Sc3Ru2Si (P4/mmm)

This crystal was derived from Sc3Ru2Ga (P4/mmm) by replacing Ga by Si.

How was it computed?
We optimised the atoms and lattice with plane-wave r2SCAN, keeping the symmetry. For comparison we relaxed it with the hybrid HSE06.

Computing times, on virtual CPUs of a shared AMD EPYC server
Method | k-points | One run
r2SCAN | 12×12×4 | 39 s on 1 CPU
r2SCAN+D3(BJ) | 12×12×4 | 25 s on 1 CPU
HISS | 10×10×3 | 32 s on 4 CPUs
HSE06 | 10×10×3 | 32 s on 4 CPUs
One run is the wall time to compute the 6-atom cell from scratch, at fixed geometry with those k-points, plus any analysis of its bands, orbitals and charges, which differs between methods.

The plasma energy is the unscreened one, from the bands' slopes on the Fermi surface, which was sampled on a fine grid of its own, and not on the k-mesh. It is not the plasmon's energy, which is shifted by transitions between bands. Among metals that have been measured, Drude fits to optical data mostly come within 10% of such values for simple and noble metals. They are up to about 40% lower for transition metals and their compounds, and lower still for strongly correlated ones. The mean over directions is a root mean square, and can be far from the value in any one direction: here the values in the basal plane and along c differ by a factor of up to 1.7. The resistivity is only the part that phonons cause in a perfect, ordered crystal, by the Boltzmann equation with harmonic phonons and no thermal expansion. In tests, half of 74 compounds measured 1.1 to 2 times r2SCAN's value, or 1.2 to 2.1 times PBEsol's, in part from their defects. A quarter measured more, carbides often several times as much, and a few about a third less than was computed. The mean over directions is the inverse of the mean conductivity, and is near a polycrystal's value. HSE06 tends to make a metal's bands too wide and its moments too large, so a GGA is often nearer to measurement.

Where are the atoms?
The crystal is tetragonal (P4/mmm). Its primitive cell in POSCAR format:
Sc3Ru2Si
1.0
3.291 0 0
0 3.291 0
0 0 9.2384
Sc Si Ru
3 1 2
Direct
0 0 0
0 0 0.3277
0 0 0.6723
0.5 0.5 0.5
0.5 0.5 0.1738
0.5 0.5 0.8262

What is known of its stability?
At 0 K, r2SCAN finds no imaginary vibration in a supercell of 192 atoms.

What does the calculation predict?
Property | Method and value
Formation energy (eV/atom) | r2SCAN gives −0.696, HSE06 gives −0.799
Volume per atom (Å³) | r2SCAN gives 16.68, HSE06 gives 16.58
Resistivity from phonons at 300 K (mean over directions), in μΩ cm | r2SCAN gives 8.7
Drude plasma energy (mean over directions), in eV | r2SCAN gives 4.90

It has no band gap in r2SCAN, and the states at the Fermi level are mainly Sc d and Ru d. It has none in HISS or HSE06 either.